Relaxed structures: Na2Cu2SeTe

In Na2Cu2SeTe, every Na atom was replaced by Li, K, Rb or Ag. Each began in the structure of Na2Cu2SeTe, and the atoms and the lattice relaxed within its symmetry.

Na2Cu2SeTe (P4mm), relaxed in r2SCAN (VASP):
{"group": "P4mm", "cell": {"a": 4.216, "c": 6.964}, "sites": [["Cu", "2c", 0, 0.5, 0.5116], ["Na", "1a", 0, 0, 0.8237], ["Na", "1b", 0.5, 0.5, 0.1539], ["Se", "1b", 0.5, 0.5, 0.7214], ["Te", "1a", 0, 0, 0.2777]]}

Na2Cu2SeTe (P4mm), relaxed in PBEsol (VASP):
{"group": "P4mm", "cell": {"a": 4.18, "c": 6.965}, "sites": [["Cu", "2c", 0, 0.5, 0.5118], ["Na", "1a", 0, 0, 0.8254], ["Na", "1b", 0.5, 0.5, 0.1541], ["Se", "1b", 0.5, 0.5, 0.7177], ["Te", "1a", 0, 0, 0.2793]]}

Na2Cu2SeTe (P4mm), relaxed in WC (GPAW):
{"group": "P4mm", "cell": {"a": 4.191, "c": 6.976}, "sites": [["Cu", "2c", 0, 0.5, 0.5111], ["Na", "1a", 0, 0, 0.8255], ["Na", "1b", 0.5, 0.5, 0.1539], ["Se", "1b", 0.5, 0.5, 0.7184], ["Te", "1a", 0, 0, 0.2801]]}

Na2Cu2SeTe (P4mm), relaxed in r2SCAN+rVV10 (VASP):
{"group": "P4mm", "cell": {"a": 4.186, "c": 6.933}, "sites": [["Cu", "2c", 0, 0.5, 0.5121], ["Na", "1a", 0, 0, 0.824], ["Na", "1b", 0.5, 0.5, 0.1517], ["Se", "1b", 0.5, 0.5, 0.7236], ["Te", "1a", 0, 0, 0.2764]]}

Li2Cu2SeTe (P4mm), relaxed in PBEsol (VASP):
{"group": "P4mm", "cell": {"a": 3.99, "c": 6.388}, "sites": [["Cu", "2c", 0, 0.5, 0.5132], ["Li", "1a", 0, 0, 0.808], ["Li", "1b", 0.5, 0.5, 0.1722], ["Se", "1b", 0.5, 0.5, 0.7509], ["Te", "1a", 0, 0, 0.2425]]}

K2Cu2SeTe (P4mm), unstable to distortion according to a learned potential, relaxed in PBEsol (VASP):
{"group": "P4mm", "cell": {"a": 4.376, "c": 7.591}, "sites": [["Cu", "2c", 0, 0.5, 0.5088], ["K", "1a", 0, 0, 0.8257], ["K", "1b", 0.5, 0.5, 0.1548], ["Se", "1b", 0.5, 0.5, 0.6877], ["Te", "1a", 0, 0, 0.3142]]}

Rb2Cu2SeTe (P4mm), unstable to distortion according to a learned potential, relaxed in PBEsol (VASP):
{"group": "P4mm", "cell": {"a": 4.449, "c": 7.929}, "sites": [["Cu", "2c", 0, 0.5, 0.5083], ["Rb", "1a", 0, 0, 0.8263], ["Rb", "1b", 0.5, 0.5, 0.1538], ["Se", "1b", 0.5, 0.5, 0.6746], ["Te", "1a", 0, 0, 0.3285]]}

Ag2Cu2SeTe (P4mm), unstable to distortion according to a learned potential, relaxed in PBEsol (VASP):
{"group": "P4mm", "cell": {"a": 4.186, "c": 6.195}, "sites": [["Ag", "1a", 0, 0, 0.782], ["Ag", "1b", 0.5, 0.5, 0.2118], ["Cu", "2c", 0, 0.5, 0.511], ["Se", "1b", 0.5, 0.5, 0.7562], ["Te", "1a", 0, 0, 0.2279]]}

Ag2Cu2SeTe (P4mm), unstable to distortion according to a learned potential, relaxed in WC (GPAW):
{"group": "P4mm", "cell": {"a": 4.195, "c": 6.206}, "sites": [["Ag", "1a", 0, 0, 0.7824], ["Ag", "1b", 0.5, 0.5, 0.2111], ["Cu", "2c", 0, 0.5, 0.5105], ["Se", "1b", 0.5, 0.5, 0.7574], ["Te", "1a", 0, 0, 0.2279]]}

Ag2Cu2SeTe (P4mm), unstable to distortion according to a learned potential, relaxed in r2SCAN+rVV10 (VASP):
{"group": "P4mm", "cell": {"a": 4.234, "c": 6.227}, "sites": [["Ag", "1a", 0, 0, 0.7856], ["Ag", "1b", 0.5, 0.5, 0.2056], ["Cu", "2c", 0, 0.5, 0.5123], ["Se", "1b", 0.5, 0.5, 0.7501], ["Te", "1a", 0, 0, 0.2341]]}

Ag2Cu2SeTe (P4mm), held on the lattice of Na2Cu2SeTe, relaxed in r2SCAN (VASP):
{"group": "P4mm", "cell": {"a": 4.218, "c": 6.959}, "sites": [["Ag", "1a", 0, 0, 0.7911], ["Ag", "1b", 0.5, 0.5, 0.2481], ["Cu", "2c", 0, 0.5, 0.5135], ["Se", "1b", 0.5, 0.5, 0.7147], ["Te", "1a", 0, 0, 0.2189]]}

Ag2Cu2SeTe (P4mm), held on the lattice of Na2Cu2SeTe, relaxed in PBEsol (VASP):
{"group": "P4mm", "cell": {"a": 4.182, "c": 6.958}, "sites": [["Ag", "1a", 0, 0, 0.7839], ["Ag", "1b", 0.5, 0.5, 0.2572], ["Cu", "2c", 0, 0.5, 0.514], ["Se", "1b", 0.5, 0.5, 0.7177], ["Te", "1a", 0, 0, 0.2132]]}
